TlAsSe3 (P21)

The starting structure is a calculated one from the Alexandria database (agm005889609).

How was it computed?
PBEsol: plane-wave DFT (our DFT code), gave the structure
HSE06: hybrid DFT (VASP), at the PBEsol geometry
PET-MAD-S 1.6: machine-learned potential, relaxed for itself

Computing times, on virtual CPUs of a shared AMD EPYC server
Method | k-points | One run
PBEsol (our DFT code) | 5×3×4 | 74 s on 1 CPU
r2SCAN (VASP) | 5×3×4 | not given
HISS (our DFT code) | 3×2×2 | 1.9 min on 1 CPU
HSE06 (VASP) | 3×2×2 | not given
PET-MAD-S 1.6 | n/a | under 1 s on 1 CPU
One run is the wall time to compute the 10-atom cell from scratch, at fixed geometry with those k-points, plus any analysis of its bands, orbitals and charges, which differs between methods. Semilocal runs correct the energies, forces and stresses of HISS (our DFT code) and HSE06 (VASP) for a coarse k-mesh, and a single run's time leaves them out.

Spin-orbit coupling is left out of the properties listed below, though the crystal holds Tl. The HSE06 k-mesh is coarse, which can put its gap about 0.05 eV off.

Where are the atoms?
The crystal is monoclinic (P21). Its primitive cell in extended XYZ format, in Å:
10
Lattice="4.8725 0 0.0492 0 7.8971 0 -1.4657 0 7.1976" pbc="T T T"
As 0.245 4.16 5.434
As 3.162 0.212 1.813
Se -0.212 1.437 3.329
Se 3.618 5.386 3.918
Se 1.391 7.611 3.48
Se 2.016 3.663 3.766
Se 2.303 1.912 0.487
Se 1.104 5.861 6.76
Tl -0.13 4.028 1.079
Tl 3.537 0.079 6.168

What does the calculation predict?
Band gap (eV): PBEsol gives 0.61, HSE06 gives 1.27
Formation energy (eV/atom): PBEsol gives −0.129, PET-MAD-S 1.6 gives −0.224
Volume per atom (Å³): PBEsol gives 27.75, PET-MAD-S 1.6 gives 30.29
Bulk modulus (GPa): PBEsol gives 20, PET-MAD-S 1.6 gives 15
Harmonic-mean electron mass (m_e): PBEsol gives 0.226, HSE06 gives 0.264
Harmonic-mean hole mass (m_e): PBEsol gives 0.60, HSE06 gives 0.61

In PBEsol the gap is indirect; the valence edge is mainly Se p and Tl s; the conduction edge is mainly Se p and As p.

What is known of its stability?
At 0 K, PBEsol finds no imaginary vibration at the zone centre.